Relaxed structures: InAlN2

A uniaxial stress strained InAlN2 along [0001]. Positive strain is tensile. Indices refer to the conventional cell of the ordered crystal (P3m1). The atoms and the rest of the lattice relaxed, so that the only stress is the imposed one.

InAlN2 (P3m1), -1.5% uniaxial strain along [0001], relaxed in PBEsol (VASP):
{"group": "P3m1", "cell": {"a": 3.333, "c": 16.011}, "sites": [["Al", "1a", 0, 0, 0.1674], ["Al", "1b", "1/3", "2/3", 0.0188], ["Al", "1b", "1/3", "2/3", 0.316], ["In", "1a", 0, 0, 0.4827], ["In", "1a", 0, 0, 0.8512], ["In", "1b", "1/3", "2/3", 0.6668], ["N", "1a", 0, 0, 0.2844], ["N", "1a", 0, 0, 0.6163], ["N", "1a", 0, 0, 0.9875], ["N", "1b", "1/3", "2/3", 0.1358], ["N", "1b", "1/3", "2/3", 0.4327], ["N", "1b", "1/3", "2/3", 0.8004]]}

InAlN2 (P3m1), +1.5% uniaxial strain along [0001], relaxed in PBEsol (VASP):
{"group": "P3m1", "cell": {"a": 3.305, "c": 16.498}, "sites": [["Al", "1a", 0, 0, 0.1686], ["Al", "1b", "1/3", "2/3", 0.0193], ["Al", "1b", "1/3", "2/3", 0.3176], ["In", "1a", 0, 0, 0.4844], ["In", "1a", 0, 0, 0.8522], ["In", "1b", "1/3", "2/3", 0.6681], ["N", "1a", 0, 0, 0.2835], ["N", "1a", 0, 0, 0.6152], ["N", "1a", 0, 0, 0.9859], ["N", "1b", "1/3", "2/3", 0.1343], ["N", "1b", "1/3", "2/3", 0.4318], ["N", "1b", "1/3", "2/3", 0.799]]}

InAlN2 (P3m1), +3% uniaxial strain along [0001], relaxed in PBEsol (VASP):
{"group": "P3m1", "cell": {"a": 3.293, "c": 16.742}, "sites": [["Al", "1a", 0, 0, 0.1691], ["Al", "1b", "1/3", "2/3", 0.0196], ["Al", "1b", "1/3", "2/3", 0.3182], ["In", "1a", 0, 0, 0.485], ["In", "1a", 0, 0, 0.8527], ["In", "1b", "1/3", "2/3", 0.6686], ["N", "1a", 0, 0, 0.283], ["N", "1a", 0, 0, 0.6147], ["N", "1a", 0, 0, 0.9854], ["N", "1b", "1/3", "2/3", 0.1338], ["N", "1b", "1/3", "2/3", 0.4313], ["N", "1b", "1/3", "2/3", 0.7985]]}

InAlN2 (P3m1), +3% uniaxial strain along [0001], other dimensions held, relaxed in PBEsol (VASP):
{"group": "P3m1", "cell": {"a": 3.318, "c": 16.742}, "sites": [["Al", "1a", 0, 0, 0.169], ["Al", "1b", "1/3", "2/3", 0.0195], ["Al", "1b", "1/3", "2/3", 0.3182], ["In", "1a", 0, 0, 0.4847], ["In", "1a", 0, 0, 0.8522], ["In", "1b", "1/3", "2/3", 0.6682], ["N", "1a", 0, 0, 0.2833], ["N", "1a", 0, 0, 0.615], ["N", "1a", 0, 0, 0.9855], ["N", "1b", "1/3", "2/3", 0.134], ["N", "1b", "1/3", "2/3", 0.4317], ["N", "1b", "1/3", "2/3", 0.7987]]}
